Relaxed structures: MoGeSi

Films of MoGeSi were cut with (100) or (110) faces. Each has the bulk's composition, and bare surfaces. The in-plane lattice was held at the bulk's, and all atoms relaxed.

The (100) surface of MoGeSi (I4mm), 11.4 Å film, relaxed in PBEsol (Quantum ESPRESSO):
21
Lattice="8.0036 0 0 0 3.2415 0 0 0 22.7359" pbc="T T F"
Ge 6.6 1.621 6.439
Si 1.402 1.621 6.592
Mo 4.01 1.621 6.678
Mo 0.019 0 8.139
Ge 2.674 0 8.138
Si 5.329 0 8.072
Si 1.292 1.621 9.745
Ge 6.666 1.621 9.733
Mo 4.024 1.621 9.774
Mo 0.022 0 11.368
Ge 2.678 0 11.368
Si 5.302 0 11.368
Si 1.292 1.621 12.991
Mo 4.024 1.621 12.961
Ge 6.666 1.621 13.003
Mo 0.019 0 14.597
Ge 2.674 0 14.598
Si 5.329 0 14.664
Si 1.402 1.621 16.144
Mo 4.01 1.621 16.058
Ge 6.6 1.621 16.297
